Relaxed structures: Ag2ZnSnS4

Biaxial strain was applied to Ag2ZnSnS4 in the (110) plane. Positive strain is tensile. Indices refer to the conventional cell of the ordered crystal (I-42m). On the tetragonal axes of the simpler crystal in which Zn and Sn aren't told apart, (110) is of the type {100}. The atoms and the rest of the lattice relaxed, so that the only stress is the imposed one.

Ag2ZnSnS4 (I-42m), -1.5% biaxial strain in the (110) plane, relaxed in PBEsol (VASP):
{"group": "Fmm2", "cell": {"a": 7.624, "b": 7.864, "c": 11.702}, "sites": [["Ag", "8b", 0.25, 0.25, 0.2526], ["S", "8c", 0, 0.243, 0.1164], ["S", "8d", 0.2422, 0, 0.8802], ["Sn", "4a", 0, 0, 0.5009], ["Zn", "4a", 0, 0, 0.0006]]}

Ag2ZnSnS4 (I-42m), -0.75% biaxial strain in the (110) plane, relaxed in PBEsol (VASP):
{"group": "Fmm2", "cell": {"a": 7.682, "b": 7.801, "c": 11.792}, "sites": [["Ag", "8b", 0.25, 0.25, 0.2513], ["S", "8c", 0, 0.2429, 0.117], ["S", "8d", 0.2425, 0, 0.8813], ["Sn", "4a", 0, 0, 0.5004], ["Zn", "4a", 0, 0, 0.0003]]}

Ag2ZnSnS4 (I-42m), +0.75% biaxial strain in the (110) plane, relaxed in PBEsol (VASP):
{"group": "Fmm2", "cell": {"a": 7.683, "b": 7.799, "c": 11.97}, "sites": [["Ag", "8b", 0.25, 0.25, 0.2512], ["S", "8c", 0, 0.2432, 0.1167], ["S", "8d", 0.2428, 0, 0.8818], ["Sn", "4a", 0, 0, 0.5004], ["Zn", "4a", 0, 0, 0.0003]]}

Ag2ZnSnS4 (I-42m), +1.5% biaxial strain in the (110) plane, relaxed in PBEsol (VASP):
{"group": "Fmm2", "cell": {"a": 7.628, "b": 7.857, "c": 12.059}, "sites": [["Ag", "8b", 0.25, 0.25, 0.2523], ["S", "8c", 0, 0.2436, 0.1158], ["S", "8d", 0.2427, 0, 0.8813], ["Sn", "4a", 0, 0, 0.5008], ["Zn", "4a", 0, 0, 0.0005]]}

Ag2ZnSnS4 (I-42m), +1.5% biaxial strain in the (110) plane, other dimensions held, relaxed in PBEsol (VASP):
{"group": "Fmm2", "cell": {"a": 7.741, "b": 7.857, "c": 12.059}, "sites": [["Ag", "8b", 0.25, 0.25, 0.2512], ["S", "8c", 0, 0.2438, 0.1164], ["S", "8d", 0.2434, 0, 0.8822], ["Sn", "4a", 0, 0, 0.5004], ["Zn", "4a", 0, 0, 0.0002]]}
